Relaxed structures: Ga2PAs

In Ga2PAs, every As atom was replaced by N or Sb. Each began in the structure of Ga2PAs, and the atoms and the lattice relaxed within its symmetry.

Ga2PAs (P3m1), relaxed in PBEsol (VASP):
{"group": "P3m1", "cell": {"a": 3.91, "c": 6.45}, "sites": [["As", "1c", "2/3", "1/3", 0.8731], ["Ga", "1b", "1/3", "2/3", 0.008], ["Ga", "1c", "2/3", "1/3", 0.4924], ["P", "1b", "1/3", "2/3", 0.3746]]}

Ga2PAs (P3m1), relaxed in PBE (GPAW):
{"group": "P3m1", "cell": {"a": 3.986, "c": 6.57}, "sites": [["As", "1c", "2/3", "1/3", 0.8734], ["Ga", "1b", "1/3", "2/3", 0.0073], ["Ga", "1c", "2/3", "1/3", 0.4928], ["P", "1b", "1/3", "2/3", 0.3745]]}

Ga2PAs (P3m1), relaxed in r2SCAN+D4 (VASP):
{"group": "P3m1", "cell": {"a": 3.903, "c": 6.437}, "sites": [["As", "1c", "2/3", "1/3", 0.8733], ["Ga", "1b", "1/3", "2/3", 0.0076], ["Ga", "1c", "2/3", "1/3", 0.4926], ["P", "1b", "1/3", "2/3", 0.3746]]}

Ga2PN (P3m1), relaxed in PBE (GPAW):
{"group": "P3m1", "cell": {"a": 3.575, "c": 5.953}, "sites": [["Ga", "1b", "1/3", "2/3", 0.966], ["Ga", "1c", "2/3", "1/3", 0.5381], ["N", "1c", "2/3", "1/3", 0.8748], ["P", "1b", "1/3", "2/3", 0.369]]}

Ga2PSb (P3m1), relaxed in PBEsol (VASP):
{"group": "P3m1", "cell": {"a": 4.069, "c": 6.742}, "sites": [["Ga", "1b", "1/3", "2/3", 0.0241], ["Ga", "1c", "2/3", "1/3", 0.4783], ["P", "1b", "1/3", "2/3", 0.3745], ["Sb", "1c", "2/3", "1/3", 0.8711]]}

Ga2PSb (P3m1), relaxed in PBE (GPAW):
{"group": "P3m1", "cell": {"a": 4.143, "c": 6.852}, "sites": [["Ga", "1b", "1/3", "2/3", 0.0222], ["Ga", "1c", "2/3", "1/3", 0.4796], ["P", "1b", "1/3", "2/3", 0.3743], ["Sb", "1c", "2/3", "1/3", 0.8719]]}

Ga2PSb (P3m1), relaxed in r2SCAN+D4 (VASP):
{"group": "P3m1", "cell": {"a": 4.064, "c": 6.737}, "sites": [["Ga", "1b", "1/3", "2/3", 0.0236], ["Ga", "1c", "2/3", "1/3", 0.4791], ["P", "1b", "1/3", "2/3", 0.3738], ["Sb", "1c", "2/3", "1/3", 0.8715]]}

Ga2PSb (P3m1), held on the lattice of Ga2PAs, relaxed in PBEsol (VASP):
{"group": "P3m1", "cell": {"a": 3.91, "c": 6.449}, "sites": [["Ga", "1b", "1/3", "2/3", 0.0263], ["Ga", "1c", "2/3", "1/3", 0.4756], ["P", "1b", "1/3", "2/3", 0.3782], ["Sb", "1c", "2/3", "1/3", 0.8679]]}

Ga2PSb (P3m1), held on the lattice of Ga2PAs, relaxed in PBE (GPAW):
{"group": "P3m1", "cell": {"a": 3.986, "c": 6.569}, "sites": [["Ga", "1b", "1/3", "2/3", 0.0236], ["Ga", "1c", "2/3", "1/3", 0.4779], ["P", "1b", "1/3", "2/3", 0.3775], ["Sb", "1c", "2/3", "1/3", 0.8691]]}
